Relaxed structures: MoSe2

The amount of V in MoSe2 was varied, by putting it in place of one Mo atom in cells of 24 and 12 atoms. In each cell the atoms and the lattice relaxed.

MoSe2 (P63/mmc), relaxed in r2SCAN+D3(BJ) (our DFT code):
{"group": "P6_3/mmc", "cell": {"a": 3.301, "c": 13.014}, "sites": [["Mo", "2c", "1/3", "2/3", 0.25], ["Se", "4f", "1/3", "2/3", 0.6228]]}

MoSe2 (P63/mmc), relaxed in rVV10 (our DFT code):
{"group": "P6_3/mmc", "cell": {"a": 3.356, "c": 13.125}, "sites": [["Mo", "2c", "1/3", "2/3", 0.25], ["Se", "4f", "1/3", "2/3", 0.6215]]}

MoSe2 (P63/mmc), relaxed in LDA+U (VASP):
{"group": "P6_3/mmc", "cell": {"a": 3.254, "c": 12.758}, "sites": [["Mo", "2c", "1/3", "2/3", 0.25], ["Se", "4f", "1/3", "2/3", 0.6198]]}

V substituting for Mo in MoSe2 (P63/mmc), 12.5% V, spin-polarized, relaxed in r2SCAN+D3(BJ) (our DFT code):
{"group": "P-6m2", "cell": {"a": 6.616, "c": 12.868}, "sites": [["Mo", "1f", "2/3", "1/3", 0.5], ["Mo", "3j", 0.5007, 0.0014, 0], ["Mo", "3k", 0.1667, 0.3333, 0.5], ["Se", "2g", 0, 0, 0.3717], ["Se", "2i", "2/3", "1/3", 0.1287], ["Se", "6n", 0.0002, 0.5001, 0.3716], ["Se", "6n", 0.1637, 0.3275, 0.1257], ["V", "1a", 0, 0, 0]]}

V substituting for Mo in MoSe2 (P63/mmc), 12.5% V, spin-polarized, relaxed in rVV10 (our DFT code):
{"group": "P-6m2", "cell": {"a": 6.726, "c": 12.995}, "sites": [["Mo", "1f", "2/3", "1/3", 0.5], ["Mo", "3j", 0.5006, 0.0012, 0], ["Mo", "3k", 0.1667, 0.3334, 0.5], ["Se", "2g", 0, 0, 0.3706], ["Se", "2i", "2/3", "1/3", 0.1298], ["Se", "6n", 0.0002, 0.5001, 0.3704], ["Se", "6n", 0.1637, 0.3274, 0.1268], ["V", "1a", 0, 0, 0]]}

V substituting for Mo in MoSe2 (P63/mmc), 25% V, spin-polarized, relaxed in r2SCAN+D3(BJ) (our DFT code):
12
Lattice="3.307 0 0 -1.6535 2.8639 0 0 0 25.8908" pbc="T T T"
Se 1.653 0.955 1.651
V 0 1.909 3.236
Se 1.653 0.955 4.822
Se 0 1.909 8.028
Mo 1.653 0.955 9.682
Se 0 1.909 11.336
Se 1.653 0.955 14.528
Mo 0 1.909 16.182
Se 1.653 0.955 17.836
Se 0 1.909 21.027
Mo 1.653 0.955 22.681
Se 0 1.909 24.335

V substituting for Mo in MoSe2 (P63/mmc), 25% V, spin-polarized, relaxed in rVV10 (our DFT code):
12
Lattice="3.3614 0 0 -1.6807 2.911 0 0 0 26.0817" pbc="T T T"
Se 1.681 0.97 1.649
V 0 1.941 3.26
Se 1.681 0.97 4.872
Se 0 1.941 8.068
Mo 1.681 0.97 9.753
Se 0 1.941 11.437
Se 1.681 0.97 14.616
Mo 0 1.941 16.301
Se 1.681 0.97 17.986
Se 0 1.941 21.165
Mo 1.681 0.97 22.849
Se 0 1.941 24.534

V substituting for Mo in MoSe2 (P63/mmc), 25% V, spin-polarized, relaxed in LDA+U (VASP):
12
Lattice="3.262 0 0 -1.631 2.825 0 0 0 25.3601" pbc="T T T"
Se 1.631 0.942 1.572
V 0 1.883 3.17
Se 1.631 0.942 4.768
Se 0 1.883 7.834
Mo 1.631 0.942 9.493
Se 0 1.883 11.15
Se 1.631 0.942 14.192
Mo 0 1.883 15.85
Se 1.631 0.942 17.508
Se 0 1.883 20.55
Mo 1.631 0.942 22.207
Se 0 1.883 23.867
